Relaxed structures: Ti3Bi

In Ti3Bi, one Bi atom in 8 was replaced by Mg or Si. All runs used one cell of 32 atoms, in which the atoms and the lattice relaxed.

Ti3Bi (Pm-3n), relaxed in PBEsol (VASP):
{"group": "Pm-3n", "cell": {"a": 5.235}, "sites": [["Bi", "2a", 0, 0, 0], ["Ti", "6d", 0, 0.25, 0.5]]}

Ti3Bi (Pm-3n), relaxed in r2SCAN-L (VASP):
{"group": "Pm-3n", "cell": {"a": 5.295}, "sites": [["Bi", "2a", 0, 0, 0], ["Ti", "6d", 0, 0.25, 0.5]]}

Mg substituting for Bi in Ti3Bi (Pm-3n), 1 in 8, relaxed in r2SCAN (VASP):
{"group": "Im-3", "cell": {"a": 10.574}, "sites": [["Bi", "6b", 0, 0, 0.5], ["Bi", "8c", 0.25, 0.25, 0.25], ["Mg", "2a", 0, 0, 0], ["Ti", "24g", 0, 0.1234, 0.2485], ["Ti", "24g", 0, 0.3743, 0.2489]]}

Mg substituting for Bi in Ti3Bi (Pm-3n), 1 in 8, relaxed in PBEsol (VASP):
{"group": "Im-3", "cell": {"a": 10.463}, "sites": [["Bi", "6b", 0, 0, 0.5], ["Bi", "8c", 0.25, 0.25, 0.25], ["Mg", "2a", 0, 0, 0], ["Ti", "24g", 0, 0.123, 0.2492], ["Ti", "24g", 0, 0.3739, 0.2489]]}

Mg substituting for Bi in Ti3Bi (Pm-3n), 1 in 8, relaxed in r2SCAN-L (VASP):
{"group": "Im-3", "cell": {"a": 10.579}, "sites": [["Bi", "6b", 0, 0, 0.5], ["Bi", "8c", 0.25, 0.25, 0.25], ["Mg", "2a", 0, 0, 0], ["Ti", "24g", 0, 0.1236, 0.2474], ["Ti", "24g", 0, 0.3746, 0.249]]}

Si substituting for Bi in Ti3Bi (Pm-3n), 1 in 8, relaxed in r2SCAN (VASP):
{"group": "Im-3", "cell": {"a": 10.522}, "sites": [["Bi", "6b", 0, 0, 0.5], ["Bi", "8c", 0.25, 0.25, 0.25], ["Si", "2a", 0, 0, 0], ["Ti", "24g", 0, 0.1204, 0.2326], ["Ti", "24g", 0, 0.3737, 0.2502]]}

Si substituting for Bi in Ti3Bi (Pm-3n), 1 in 8, relaxed in PBEsol (VASP):
{"group": "Im-3", "cell": {"a": 10.409}, "sites": [["Bi", "6b", 0, 0, 0.5], ["Bi", "8c", 0.25, 0.25, 0.25], ["Si", "2a", 0, 0, 0], ["Ti", "24g", 0, 0.1201, 0.2343], ["Ti", "24g", 0, 0.3733, 0.2499]]}

Si substituting for Bi in Ti3Bi (Pm-3n), 1 in 8, relaxed in r2SCAN-L (VASP):
{"group": "Im-3", "cell": {"a": 10.528}, "sites": [["Bi", "6b", 0, 0, 0.5], ["Bi", "8c", 0.25, 0.25, 0.25], ["Si", "2a", 0, 0, 0], ["Ti", "24g", 0, 0.1208, 0.2328], ["Ti", "24g", 0, 0.3739, 0.25]]}
